Relaxed structures: Hf3AlN

In Hf3AlN, one N atom in 6 was replaced by C, O or Cl. All runs used one cell of 30 atoms, in which the atoms and the lattice relaxed.

Hf3AlN (Cmcm), relaxed in PBEsol (VASP):
{"group": "Cmcm", "cell": {"a": 3.281, "b": 11.284, "c": 8.812}, "sites": [["Al", "4c", 0, 0.2528, 0.75], ["Hf", "4c", 0, 0.042, 0.25], ["Hf", "8f", 0, 0.3721, 0.0411], ["N", "4a", 0, 0, 0]]}

C substituting for N in Hf3AlN (Cmcm), 1 in 6, relaxed in PBEsol (VASP):
{"group": "C2/m", "cell": {"a": 11.307, "b": 9.856, "c": 8.84, "beta": 90.07}, "sites": [["Al", "4i", 0.2476, 0.5, 0.7501], ["Al", "8j", 0.2473, 0.1668, 0.7507], ["C", "2c", 0, 0, 0.5], ["Hf", "4i", 0.0412, 0, 0.7504], ["Hf", "4i", 0.1273, 0.5, 0.458], ["Hf", "4i", 0.1276, 0.5, 0.0409], ["Hf", "8j", 0.0415, 0.334, 0.7502], ["Hf", "8j", 0.1276, 0.1669, 0.0404], ["Hf", "8j", 0.1286, 0.1682, 0.4588], ["N", "2a", 0, 0, 0], ["N", "4g", 0, 0.3332, 0], ["N", "4h", 0, 0.3334, 0.5]]}

O substituting for N in Hf3AlN (Cmcm), 1 in 6, relaxed in PBEsol (VASP):
{"group": "C2/m", "cell": {"a": 11.25, "b": 9.856, "c": 8.808, "beta": 90.02}, "sites": [["Al", "4i", 0.248, 0.5, 0.2503], ["Al", "8j", 0.2468, 0.1656, 0.25], ["Hf", "4i", 0.0418, 0, 0.2469], ["Hf", "4i", 0.1282, 0.5, 0.959], ["Hf", "4i", 0.1287, 0.5, 0.5408], ["Hf", "8j", 0.0426, 0.3336, 0.2499], ["Hf", "8j", 0.1284, 0.1672, 0.9586], ["Hf", "8j", 0.1294, 0.1693, 0.5411], ["N", "2a", 0, 0, 0], ["N", "4g", 0, 0.3335, 0], ["N", "4h", 0, 0.3339, 0.5], ["O", "2c", 0, 0, 0.5]]}

Cl substituting for N in Hf3AlN (Cmcm), 1 in 6, relaxed in PBEsol (VASP):
{"group": "C2/m", "cell": {"a": 11.306, "b": 9.982, "c": 8.87, "beta": 90.39}, "sites": [["Al", "4i", 0.2494, 0.5, 0.7497], ["Al", "8j", 0.2439, 0.1619, 0.7524], ["Cl", "2c", 0, 0, 0.5], ["Hf", "4i", 0.0437, 0, 0.7672], ["Hf", "4i", 0.1277, 0.5, 0.4556], ["Hf", "4i", 0.1279, 0.5, 0.0414], ["Hf", "8j", 0.0449, 0.3369, 0.752], ["Hf", "8j", 0.1283, 0.1699, 0.0442], ["Hf", "8j", 0.1363, 0.1827, 0.4551], ["N", "2a", 0, 0, 0], ["N", "4g", 0, 0.3341, 0], ["N", "4h", 0, 0.3354, 0.5]]}
